Relaxed structures: Mg2ZnO3

Biaxial strain was applied to Mg2ZnO3 in the (11-20) plane. Positive strain is tensile. Indices refer to the conventional cell of the ordered crystal (P-3m1). On the cubic axes of the simpler crystal in which Mg and Zn aren't told apart, (11-20) is of the type {110}. The atoms and the rest of the lattice relaxed, so that the only stress is the imposed one.

Mg2ZnO3 (P-3m1), -1% biaxial strain in the (11-20) plane, relaxed in PBEsol (VASP):
{"group": "C2/m", "cell": {"a": 5.138, "b": 3.015, "c": 7.235, "beta": 90.0}, "sites": [["Mg", "4i", 0.1668, 0.5, 0.6661], ["O", "2c", 0, 0, 0.5], ["O", "4i", 0.1672, 0.5, 0.172], ["Zn", "2a", 0, 0, 0]]}

Mg2ZnO3 (P-3m1), -0.5% biaxial strain in the (11-20) plane, relaxed in PBEsol (VASP):
{"group": "C2/m", "cell": {"a": 5.164, "b": 3.006, "c": 7.271, "beta": 90.0}, "sites": [["Mg", "4i", 0.1668, 0.5, 0.6661], ["O", "2c", 0, 0, 0.5], ["O", "4i", 0.1669, 0.5, 0.172], ["Zn", "2a", 0, 0, 0]]}

Mg2ZnO3 (P-3m1), +0.5% biaxial strain in the (11-20) plane, relaxed in PBEsol (VASP):
{"group": "C2/m", "cell": {"a": 5.216, "b": 2.988, "c": 7.344, "beta": 90.0}, "sites": [["Mg", "4i", 0.1666, 0.5, 0.666], ["O", "2c", 0, 0, 0.5], ["O", "4i", 0.1664, 0.5, 0.1719], ["Zn", "2a", 0, 0, 0]]}

Mg2ZnO3 (P-3m1), +1% biaxial strain in the (11-20) plane, relaxed in PBEsol (VASP):
{"group": "C2/m", "cell": {"a": 5.242, "b": 2.98, "c": 7.381, "beta": 90.0}, "sites": [["Mg", "4i", 0.1665, 0.5, 0.666], ["O", "2c", 0, 0, 0.5], ["O", "4i", 0.1661, 0.5, 0.1719], ["Zn", "2a", 0, 0, 0]]}

Mg2ZnO3 (P-3m1), +1% biaxial strain in the (11-20) plane, other dimensions held, relaxed in PBEsol (VASP):
{"group": "C2/m", "cell": {"a": 5.242, "b": 2.997, "c": 7.381, "beta": 90.0}, "sites": [["Mg", "4i", 0.1666, 0.5, 0.6661], ["O", "2c", 0, 0, 0.5], ["O", "4i", 0.1663, 0.5, 0.1718], ["Zn", "2a", 0, 0, 0]]}
